Relaxed structures: Ga2Sc2AlN5

Hydrostatic pressure was applied to Ga2Sc2AlN5. The atoms and the lattice relaxed at each pressure.

Ga2Sc2AlN5 (R3m), at 3 GPa, relaxed in r2SCAN:
{"group": "R3m", "cell": {"a": 3.035, "c": 36.975}, "sites": [["Al", "3a", 0, 0, 0.7978], ["Ga", "3a", 0, 0, 0.0021], ["Ga", "3a", 0, 0, 0.4007], ["N", "3a", 0, 0, 0.1007], ["N", "3a", 0, 0, 0.3037], ["N", "3a", 0, 0, 0.4949], ["N", "3a", 0, 0, 0.7017], ["N", "3a", 0, 0, 0.8996], ["Sc", "3a", 0, 0, 0.1971], ["Sc", "3a", 0, 0, 0.6018]]}

Ga2Sc2AlN5 (R3m), at 3 GPa, relaxed in PBEsol:
{"group": "R3m", "cell": {"a": 3.029, "c": 36.853}, "sites": [["Al", "3a", 0, 0, 0.2019], ["Ga", "3a", 0, 0, 0.5992], ["Ga", "3a", 0, 0, 0.9982], ["N", "3a", 0, 0, 0.1004], ["N", "3a", 0, 0, 0.2985], ["N", "3a", 0, 0, 0.5048], ["N", "3a", 0, 0, 0.6966], ["N", "3a", 0, 0, 0.8991], ["Sc", "3a", 0, 0, 0.3984], ["Sc", "3a", 0, 0, 0.8028]]}

Ga2Sc2AlN5 (R3m), at 6 GPa, relaxed in r2SCAN:
{"group": "R3m", "cell": {"a": 3.023, "c": 36.83}, "sites": [["Al", "3a", 0, 0, 0.2022], ["Ga", "3a", 0, 0, 0.5992], ["Ga", "3a", 0, 0, 0.9979], ["N", "3a", 0, 0, 0.1004], ["N", "3a", 0, 0, 0.2983], ["N", "3a", 0, 0, 0.5052], ["N", "3a", 0, 0, 0.6962], ["N", "3a", 0, 0, 0.8993], ["Sc", "3a", 0, 0, 0.3982], ["Sc", "3a", 0, 0, 0.803]]}

Ga2Sc2AlN5 (R3m), at 6 GPa, relaxed in PBEsol:
{"group": "R3m", "cell": {"a": 3.017, "c": 36.704}, "sites": [["Al", "3a", 0, 0, 0.798], ["Ga", "3a", 0, 0, 0.0018], ["Ga", "3a", 0, 0, 0.4008], ["N", "3a", 0, 0, 0.1008], ["N", "3a", 0, 0, 0.3034], ["N", "3a", 0, 0, 0.4952], ["N", "3a", 0, 0, 0.7016], ["N", "3a", 0, 0, 0.8996], ["Sc", "3a", 0, 0, 0.1972], ["Sc", "3a", 0, 0, 0.6017]]}

Ga2Sc2AlN5 (R3m), at 9 GPa, relaxed in r2SCAN:
{"group": "R3m", "cell": {"a": 3.012, "c": 36.693}, "sites": [["Al", "3a", 0, 0, 0.7977], ["Ga", "3a", 0, 0, 0.0021], ["Ga", "3a", 0, 0, 0.4008], ["N", "3a", 0, 0, 0.1006], ["N", "3a", 0, 0, 0.3038], ["N", "3a", 0, 0, 0.4947], ["N", "3a", 0, 0, 0.7017], ["N", "3a", 0, 0, 0.8996], ["Sc", "3a", 0, 0, 0.197], ["Sc", "3a", 0, 0, 0.6018]]}

Ga2Sc2AlN5 (R3m), at 9 GPa, relaxed in PBEsol:
{"group": "R3m", "cell": {"a": 3.005, "c": 36.562}, "sites": [["Al", "3a", 0, 0, 0.798], ["Ga", "3a", 0, 0, 0.0019], ["Ga", "3a", 0, 0, 0.4008], ["N", "3a", 0, 0, 0.1008], ["N", "3a", 0, 0, 0.3035], ["N", "3a", 0, 0, 0.4951], ["N", "3a", 0, 0, 0.7016], ["N", "3a", 0, 0, 0.8996], ["Sc", "3a", 0, 0, 0.1972], ["Sc", "3a", 0, 0, 0.6017]]}

Ga2Sc2AlN5 (R3m), at 12 GPa, relaxed in r2SCAN:
{"group": "R3m", "cell": {"a": 3.001, "c": 36.562}, "sites": [["Al", "3a", 0, 0, 0.7977], ["Ga", "3a", 0, 0, 0.0022], ["Ga", "3a", 0, 0, 0.4008], ["N", "3a", 0, 0, 0.1006], ["N", "3a", 0, 0, 0.3039], ["N", "3a", 0, 0, 0.4947], ["N", "3a", 0, 0, 0.7017], ["N", "3a", 0, 0, 0.8995], ["Sc", "3a", 0, 0, 0.197], ["Sc", "3a", 0, 0, 0.6019]]}

Ga2Sc2AlN5 (R3m), at 12 GPa, relaxed in PBEsol:
{"group": "R3m", "cell": {"a": 2.994, "c": 36.428}, "sites": [["Al", "3a", 0, 0, 0.202], ["Ga", "3a", 0, 0, 0.5992], ["Ga", "3a", 0, 0, 0.9981], ["N", "3a", 0, 0, 0.1005], ["N", "3a", 0, 0, 0.2984], ["N", "3a", 0, 0, 0.505], ["N", "3a", 0, 0, 0.6965], ["N", "3a", 0, 0, 0.8992], ["Sc", "3a", 0, 0, 0.3983], ["Sc", "3a", 0, 0, 0.8029]]}
